Relaxed structures: NaVO3

In NaVO3, one O atom in 24 (2-fold site) was replaced by N or F. All runs used one cell of 40 atoms, in which the atoms and the lattice relaxed.

NaVO3 (C2/c), relaxed in HSE06:
{"group": "C2/c", "cell": {"a": 10.69, "b": 9.655, "c": 5.893, "beta": 109.95}, "sites": [["Na", "4e", 0, 0.2219, 0.75], ["Na", "4e", 0, 0.4082, 0.25], ["O", "8f", 0.13, 0.4015, 0.6707], ["O", "8f", 0.1417, 0.2403, 0.1777], ["O", "8f", 0.1507, 0.0028, 0.9402], ["V", "8f", 0.2075, 0.0874, 0.2273]]}

NaVO3 (C2/c), relaxed in HISS:
{"group": "C2/c", "cell": {"a": 10.626, "b": 9.565, "c": 5.861, "beta": 109.7}, "sites": [["Na", "4e", 0, 0.2204, 0.75], ["Na", "4e", 0, 0.4092, 0.25], ["O", "8f", 0.1303, 0.4011, 0.6698], ["O", "8f", 0.1426, 0.2414, 0.1782], ["O", "8f", 0.1506, 0.0015, 0.9437], ["V", "8f", 0.2077, 0.0881, 0.2292]]}

N substituting for O (2-fold site) in NaVO3 (C2/c), 1 in 24, spin-polarized, relaxed in HSE06:
40
Lattice="-3.3355 -4.8701 -5.5301 -3.3486 4.8876 -5.5376 7.2701 4.8734 -5.6436" pbc="T T T"
O 1.123 5.813 -14.399
Na -0.414 3.986 -13.93
O -1.991 2.311 -13.477
O 2.704 4.949 -12.221
O 0.157 3.965 -11.591
Na -1.407 2.286 -11.146
V 1.694 4.058 -11.034
O 2.3 2.576 -10.799
N -0.047 -0.18 -9.897
O -3.576 0.001 -9.367
O 1.731 4.83 -9.418
O -0.84 2.299 -8.852
O -0.801 5.821 -8.76
O 4.598 7.233 -8.818
V 5.173 5.753 -8.501
V -0.2 0.872 -8.405
Na 2.933 2.677 -8.447
Na -2.313 -2.174 -8.312
Na -2.38 3.996 -8.333
V -4.614 0.867 -8.182
V 0.735 5.705 -8.208
O 1.355 1.009 -7.905
O -4.038 2.357 -7.929
O 4.145 4.934 -7.283
O -1.237 0.075 -7.164
O 0.777 4.903 -6.604
O 3.607 2.498 -6.161
O -1.792 3.932 -6.004
O -1.7 -2.309 -5.95
V 4.224 3.955 -5.793
V -1.142 -0.82 -5.631
Na 1.973 0.926 -5.577
Na -3.294 2.153 -5.555
Na -3.332 -3.973 -5.546
V -0.266 4.044 -5.42
O 5.75 3.846 -5.207
O 0.41 -0.892 -5.116
O 0.337 2.568 -5.139
O -2.171 -0.004 -4.409
O -0.55 0.968 -2.328

N substituting for O (2-fold site) in NaVO3 (C2/c), 1 in 24, spin-polarized, relaxed in PBEsol:
40
Lattice="-3.3266 -4.8143 -5.5246 -3.3304 4.8428 -5.5471 7.2277 4.8389 -5.6423" pbc="T T T"
O 1.084 5.784 -14.41
Na -0.433 3.992 -13.933
O -2.002 2.351 -13.464
O 2.714 4.899 -12.246
O 0.136 3.937 -11.608
Na -1.384 2.227 -11.147
V 1.689 4.027 -11.051
O 2.283 2.524 -10.795
N -0.059 -0.163 -9.878
O -3.535 0.049 -9.39
O 1.749 4.822 -9.443
O -0.854 2.319 -8.853
O -0.82 5.776 -8.778
O 4.57 7.221 -8.844
V 5.128 5.722 -8.494
V -0.216 0.871 -8.395
Na 2.911 2.703 -8.446
Na -2.312 -2.112 -8.306
Na -2.378 3.99 -8.341
V -4.594 0.882 -8.196
V 0.732 5.668 -8.224
O 1.36 1.018 -7.891
O -4.038 2.396 -7.916
O 4.08 4.943 -7.26
O -1.264 0.077 -7.154
O 0.803 4.833 -6.633
O 3.568 2.464 -6.161
O -1.685 -2.34 -5.951
O -1.798 3.894 -6.024
V 4.184 3.939 -5.777
V -1.145 -0.828 -5.62
Na 1.959 0.902 -5.57
Na -3.27 2.112 -5.564
Na -3.324 -3.955 -5.542
V -0.256 4.004 -5.437
O 5.736 3.822 -5.197
O 0.425 -0.89 -5.106
O 0.33 2.507 -5.128
O -2.191 -0.035 -4.389
O -0.536 0.97 -2.32

N substituting for O (2-fold site) in NaVO3 (C2/c), 1 in 24, spin-polarized, relaxed in r2SCAN:
40
Lattice="-3.3323 -4.7559 -5.5421 -3.3472 4.7695 -5.5454 7.1579 4.7535 -5.5874" pbc="T T T"
O 1.022 5.685 -14.395
Na -0.491 3.938 -13.906
O -2.088 2.34 -13.47
O 2.664 4.762 -12.238
O 0.07 3.849 -11.592
Na -1.476 2.168 -11.162
V 1.62 3.924 -11.036
O 2.189 2.42 -10.749
N -0.235 -0.337 -9.761
O -3.523 0.059 -9.429
O 1.721 4.764 -9.445
O -0.836 2.285 -8.907
O -0.862 5.673 -8.784
O 4.513 7.13 -8.806
V -0.257 0.849 -8.356
Na 2.865 2.663 -8.423
V 5.042 5.638 -8.398
Na -2.302 -2.055 -8.339
Na -2.396 3.927 -8.34
V -4.594 0.869 -8.225
V 0.687 5.59 -8.229
O 1.317 0.968 -7.861
O -4.052 2.378 -7.916
O 3.981 4.93 -7.118
O -1.332 0.198 -7.047
O 0.791 4.735 -6.646
O 3.577 2.373 -6.171
O -1.698 -2.311 -6
O -1.82 3.829 -6.029
V 4.112 3.847 -5.695
Na -3.324 -3.919 -5.565
V -1.188 -0.813 -5.58
Na 1.924 0.867 -5.566
Na -3.289 2.047 -5.571
V -0.28 3.924 -5.443
O 0.383 -0.882 -5.081
O 0.284 2.427 -5.117
O 5.658 3.746 -5.126
O -2.25 -0.106 -4.304
O -0.548 0.964 -2.308

N substituting for O (2-fold site) in NaVO3 (C2/c), 1 in 24, spin-polarized, relaxed in HISS:
40
Lattice="-3.32 -4.8318 -5.5212 -3.3403 4.8456 -5.521 7.1854 4.8234 -5.5935" pbc="T T T"
O 1.081 5.754 -14.34
Na -0.449 3.961 -13.869
O -2.026 2.297 -13.446
O 2.655 4.884 -12.175
O 0.122 3.923 -11.541
Na -1.454 2.262 -11.123
V 1.648 4.004 -10.99
O 2.237 2.53 -10.75
N -0.165 -0.289 -9.79
O -3.552 0.005 -9.357
O 1.702 4.789 -9.387
O -0.826 2.265 -8.862
O 4.536 7.173 -8.765
O -0.817 5.757 -8.732
V -0.231 0.853 -8.359
Na 2.883 2.644 -8.413
V 5.087 5.706 -8.414
Na -2.287 -2.138 -8.309
Na -2.375 3.961 -8.31
V -4.585 0.862 -8.172
V 0.708 5.658 -8.185
O 1.316 0.972 -7.869
O -4.022 2.343 -7.914
O 4.062 4.937 -7.163
O -1.271 0.151 -7.071
O 0.761 4.854 -6.589
O 3.585 2.459 -6.15
O -1.701 -2.279 -5.956
O -1.791 3.899 -5.984
V 4.147 3.906 -5.724
V -1.167 -0.806 -5.586
Na 1.94 0.907 -5.559
Na -3.313 -3.948 -5.542
Na -3.288 2.123 -5.542
V -0.275 4.001 -5.406
O 0.378 -0.881 -5.087
O 0.312 2.533 -5.127
O 5.661 3.804 -5.15
O -2.194 -0.046 -4.336
O -0.557 0.964 -2.316

F substituting for O (2-fold site) in NaVO3 (C2/c), 1 in 24, spin-polarized, relaxed in HSE06:
40
Lattice="-3.3787 -4.8437 -5.5042 -3.41 4.8818 -5.5177 7.3313 4.8466 -5.5965" pbc="T T T"
O 1.118 5.821 -14.301
Na -0.44 4.034 -13.801
O -2.073 2.36 -13.494
O 2.666 4.87 -12.145
O 0.107 3.921 -11.514
Na -1.574 2.327 -11.076
V 1.641 3.994 -10.96
O 2.233 2.502 -10.715
F -0.213 -0.189 -9.944
O 1.695 4.801 -9.361
O -3.651 0.025 -9.316
O -0.834 2.384 -8.853
O -0.854 5.843 -8.746
O 4.588 7.188 -8.691
V 5.205 5.71 -8.467
Na 2.964 2.656 -8.388
V -0.111 1.002 -8.322
Na -2.428 3.972 -8.313
Na -2.38 -2.124 -8.239
V 0.683 5.724 -8.199
V -4.687 0.872 -8.121
O 1.484 0.994 -7.821
O -4.099 2.35 -7.817
O -1.245 -0.057 -7.215
O 4.194 4.783 -7.248
O 0.731 4.977 -6.568
O 3.76 2.431 -6.004
O -1.825 3.922 -5.965
O -1.752 -2.326 -5.878
V -1.175 -0.817 -5.659
V 4.292 3.917 -5.732
Na -3.354 -3.934 -5.515
Na 1.947 0.883 -5.546
Na -3.328 2.145 -5.508
V -0.293 4.067 -5.403
O 5.808 3.878 -5.155
O 0.37 -0.862 -5.097
O 0.358 2.606 -5.146
O -2.21 0.081 -4.451
O -0.583 0.96 -2.339

F substituting for O (2-fold site) in NaVO3 (C2/c), 1 in 24, spin-polarized, relaxed in PBEsol:
40
Lattice="-3.3724 -4.8114 -5.524 -3.3928 4.8093 -5.5099 7.2789 4.7865 -5.5687" pbc="T T T"
O 1.077 5.732 -14.295
Na -0.422 3.94 -13.819
O -2.154 2.397 -13.52
O 2.669 4.728 -12.156
O 0.059 3.83 -11.514
Na -1.557 2.205 -11.113
V 1.61 3.92 -10.949
O 2.187 2.417 -10.64
F -0.207 -0.154 -9.939
O 1.678 4.787 -9.377
O -3.596 0.023 -9.342
O -0.831 2.346 -8.807
O -0.912 5.749 -8.739
O 4.554 7.12 -8.684
V 5.144 5.614 -8.398
Na -2.458 -2.144 -8.251
V -0.16 0.921 -8.346
Na 2.977 2.692 -8.347
Na -2.45 3.937 -8.283
V 0.65 5.685 -8.207
V -4.661 0.837 -8.138
O 1.41 1.023 -7.837
O -4.078 2.33 -7.804
O -1.233 0.043 -7.18
O 4.125 4.744 -7.198
O 0.752 4.925 -6.58
O 3.709 2.292 -6.03
O -1.819 3.862 -5.972
O -1.765 -2.34 -5.947
V 4.294 3.782 -5.685
V -1.178 -0.834 -5.631
Na -3.372 -3.945 -5.523
Na 1.936 0.844 -5.54
Na -3.3 2.075 -5.487
V -0.274 4.015 -5.408
O 0.383 -0.92 -5.081
O 0.377 2.536 -5.139
O 5.838 3.774 -5.103
O -2.228 -0.003 -4.417
O -0.569 0.926 -2.296

F substituting for O (2-fold site) in NaVO3 (C2/c), 1 in 24, spin-polarized, relaxed in r2SCAN:
40
Lattice="-3.3728 -4.7329 -5.5084 -3.3992 4.7605 -5.5166 7.2541 4.7314 -5.5574" pbc="T T T"
O 1.046 5.697 -14.292
Na -0.476 3.966 -13.783
O -2.13 2.378 -13.474
O 2.657 4.701 -12.16
O 0.048 3.809 -11.52
Na -1.584 2.197 -11.069
V 1.597 3.867 -10.965
O 2.155 2.354 -10.68
F -0.304 -0.247 -9.855
O -3.596 0.077 -9.358
O 1.699 4.723 -9.385
O -0.814 2.4 -8.855
O -0.899 5.71 -8.752
O 4.533 7.078 -8.678
Na 2.936 2.675 -8.365
V 5.118 5.58 -8.395
V -0.135 1.003 -8.281
Na -2.439 3.915 -8.302
Na -2.406 -2.033 -8.233
V -4.668 0.876 -8.152
V 0.653 5.606 -8.21
O 1.463 1.013 -7.778
O -4.115 2.375 -7.799
O -1.29 0.009 -7.16
O 4.077 4.709 -7.153
O 0.754 4.809 -6.598
O 3.73 2.29 -5.978
O -1.853 3.809 -5.974
O -1.731 -2.358 -5.915
V 4.221 3.797 -5.652
V -1.186 -0.831 -5.629
Na -3.359 -3.889 -5.521
Na 1.92 0.832 -5.525
Na -3.33 2.032 -5.507
V -0.305 3.948 -5.417
O 0.372 -0.871 -5.072
O 0.316 2.467 -5.11
O 5.756 3.77 -5.089
O -2.259 -0.001 -4.392
O -0.576 0.941 -2.315

F substituting for O (2-fold site) in NaVO3 (C2/c), 1 in 24, spin-polarized, relaxed in HISS:
40
Lattice="-3.3695 -4.7931 -5.4861 -3.4025 4.8364 -5.5034 7.2943 4.7996 -5.5709" pbc="T T T"
O 1.106 5.773 -14.253
Na -0.451 4.007 -13.755
O -2.086 2.35 -13.455
O 2.643 4.824 -12.109
O 0.099 3.881 -11.478
Na -1.579 2.299 -11.036
V 1.622 3.951 -10.928
O 2.206 2.47 -10.683
F -0.215 -0.174 -9.892
O -3.644 0.026 -9.296
O 1.677 4.76 -9.338
O -0.829 2.384 -8.823
O -0.859 5.797 -8.724
O 4.565 7.124 -8.656
Na 2.947 2.645 -8.357
V 5.172 5.659 -8.423
V -0.117 1.013 -8.277
Na -2.427 3.949 -8.289
Na -2.386 -2.087 -8.216
V 0.666 5.676 -8.18
V -4.674 0.871 -8.104
O 1.474 0.989 -7.791
O -4.094 2.339 -7.802
O -1.254 -0.032 -7.166
O 4.169 4.743 -7.203
O 0.714 4.925 -6.558
O 3.747 2.4 -5.966
O -1.74 -2.311 -5.865
O -1.827 3.882 -5.948
V 4.274 3.874 -5.696
V -1.178 -0.814 -5.631
Na -3.345 -3.902 -5.498
Na 1.937 0.867 -5.529
Na -3.323 2.107 -5.496
V -0.304 4.021 -5.395
O 0.356 -0.855 -5.077
O 0.336 2.568 -5.145
O 5.779 3.835 -5.129
O -2.211 0.063 -4.419
O -0.589 0.955 -2.33
